Relaxed structures from a DFT study of InGaZnO4 (R3m) with Al on 4% of the In sites (4.9×10²⁰ cm⁻³); crystal with Ga and Zn in separate layers, periodic array of neutral dopants, at the undoped r2SCAN lattice

They can include metastable forms, forms that only their symmetry keeps from distorting, and reference structures, such as a clean host or a free molecule. Many lattices were held, and may come from another functional.

A doped cell (1 Al, 25 Ga, 24 In, 100 O and 25 Zn atoms), relaxed in r2SCAN on the undoped crystal's lattice:
175
Lattice="0 -9.557 -8.5883 8.2766 -4.7785 8.5883 -8.2766 -4.7785 8.5883" pbc="T T T"
Ga -1.678 -10.499 -6.05
Ga 1.649 -10.51 -6.062
O -0.018 -9.564 -6.052
Ga -0.008 -7.65 -6.061
O 1.627 -10.507 -4.109
O -1.835 -10.409 -4.088
O -0.012 -7.653 -4.101
In -4.934 -12.367 -3.053
In -1.687 -12.367 -3.053
In -0.066 -9.558 -3.053
In -1.689 -6.746 -3.053
In 1.645 -12.418 -3.047
In 4.966 -12.422 -3.039
Al -3.311 -9.557 -3.05
In 3.294 -9.555 -3.039
In 1.645 -6.696 -3.028
In -0.006 -3.838 -3.039
O -0.023 -11.455 -1.994
O 3.301 -11.465 -1.987
O -3.311 -11.256 -2.045
O -1.839 -8.707 -2.045
O 1.614 -8.614 -1.981
O -0.031 -5.764 -1.981
Zn -3.311 -11.43 -0.072
Zn -4.932 -8.621 -0.072
Zn -1.689 -8.621 -0.072
Zn -4.964 -14.326 -0.011
Zn -1.658 -14.326 -0.011
Zn 4.966 -14.336 0.006
Zn -0.007 -11.464 -0.014
Zn 3.312 -11.469 -0.017
Zn 1.646 -8.604 -0.011
Zn -0.007 -5.741 -0.011
O -4.946 -12.406 0.543
O -1.675 -12.406 0.543
O 4.966 -12.402 0.543
O -0.025 -9.548 0.543
O -1.661 -6.716 0.543
O 1.653 -12.423 0.556
O -3.311 -9.557 0.587
O 3.304 -9.561 0.556
O 1.652 -6.692 0.556
O -0.007 -3.827 0.556
O 4.966 -14.336 2.366
Ga -3.311 -15.286 2.528
Ga 0.007 -15.289 2.526
Ga 3.334 -15.278 2.538
O -4.971 -14.33 2.509
O -1.65 -14.33 2.509
O 1.673 -14.342 2.536
Ga 4.966 -12.451 2.538
Ga -4.962 -12.418 2.522
Ga -1.659 -12.418 2.522
Ga 1.663 -12.429 2.527
O -6.626 -11.471 2.505
O -3.311 -11.469 2.541
O 0.005 -11.471 2.505
O 3.326 -11.481 2.536
O 6.606 -11.481 2.536
Ga -6.615 -9.557 2.522
Ga -3.311 -9.557 2.54
Ga -0.007 -9.557 2.522
Ga 3.312 -9.564 2.526
Ga 6.62 -9.564 2.526
O -4.966 -8.601 2.541
O -1.655 -8.601 2.541
O 1.653 -8.608 2.509
O 4.966 -8.604 2.507
Ga -4.963 -6.696 2.522
Ga -1.658 -6.696 2.522
Ga 1.651 -6.692 2.528
Ga 4.966 -6.691 2.525
O -3.311 -5.728 2.505
O -0.007 -5.733 2.509
O 3.309 -5.735 2.509
Ga -3.311 -3.814 2.527
Ga -0.006 -3.818 2.526
Ga 3.31 -3.822 2.525
O 1.653 -2.866 2.507
O -1.659 -2.848 2.536
O -3.311 -15.286 4.481
O 0.028 -15.285 4.479
O 3.49 -15.188 4.501
O 4.966 -12.631 4.501
O -4.977 -12.426 4.485
O -1.644 -12.426 4.485
O 1.668 -12.431 4.487
O -6.628 -9.566 4.485
O -3.311 -9.557 4.495
O 0.007 -9.566 4.485
O 3.32 -9.585 4.479
O 6.612 -9.585 4.479
O -4.962 -6.679 4.485
O -1.659 -6.679 4.485
O 1.651 -6.692 4.481
O 4.966 -6.693 4.478
O -3.311 -3.809 4.487
O -0.019 -3.801 4.479
O 3.308 -3.821 4.478
In 0.01 -17.197 5.542
In -1.639 -14.333 5.549
In 1.721 -14.337 5.535
In 3.344 -11.525 5.535
In 1.662 -8.617 5.549
In 4.966 -8.613 5.542
In -6.611 -5.721 5.549
In -0.01 -5.721 5.549
In 3.309 -5.735 5.55
In 6.623 -5.735 5.55
In -3.311 -11.472 5.551
In 0.01 -11.474 5.56
In -4.969 -8.599 5.551
In -1.652 -8.599 5.551
In -3.311 -5.722 5.56
O 3.494 -13.486 6.543
O -1.645 -16.244 6.601
O 1.679 -16.233 6.595
O -3.311 -13.386 6.609
O 0.041 -13.392 6.607
O -4.971 -10.516 6.612
O -1.65 -10.516 6.612
O 1.687 -10.542 6.607
O 4.966 -10.54 6.595
O 3.313 -7.656 6.601
O 6.619 -7.656 6.601
O -6.627 -7.643 6.609
O -3.311 -7.639 6.612
O 0.005 -7.643 6.609
O 1.648 -4.771 6.601
O 4.966 -4.779 6.613
O -4.956 -4.737 6.607
O -1.665 -4.737 6.607
Zn -1.657 -16.248 8.571
Zn 1.662 -16.243 8.574
Zn -3.311 -13.384 8.579
Zn 0.01 -13.383 8.577
Zn -4.968 -10.514 8.581
Zn -1.654 -10.514 8.581
Zn 1.663 -10.52 8.577
Zn 4.966 -10.521 8.574
Zn -6.625 -7.643 8.579
Zn -3.311 -7.644 8.581
Zn 0.004 -7.643 8.579
Zn 3.31 -7.644 8.571
Zn 6.622 -7.644 8.571
Zn 1.657 -4.78 8.571
O 0.003 -17.201 9.144
O -1.649 -14.339 9.145
O 1.681 -14.327 9.131
O -3.311 -11.471 9.142
O 0.004 -11.471 9.145
O 3.316 -11.495 9.131
O -4.968 -8.6 9.142
O -1.653 -8.6 9.142
O 1.662 -8.605 9.145
O 4.966 -8.604 9.144
O -6.621 -5.726 9.145
O -3.311 -5.73 9.145
O 0 -5.726 9.145
O 3.291 -5.745 9.131
O 6.641 -5.745 9.131
O 0.003 -13.387 11.097
Ga 0.004 -11.471 11.116
O -1.653 -10.514 11.097
O 1.663 -10.511 11.097
Ga -1.655 -8.601 11.113
Ga 1.661 -8.597 11.115
O -3.311 -7.643 11.097
O 0.003 -7.644 11.095
O 3.314 -7.627 11.124
O 0.004 -11.471 13.069
O -1.653 -8.6 13.066
O 1.675 -8.58 13.067
O 0.008 -9.55 15.189
Zn -0.002 -9.558 17.159
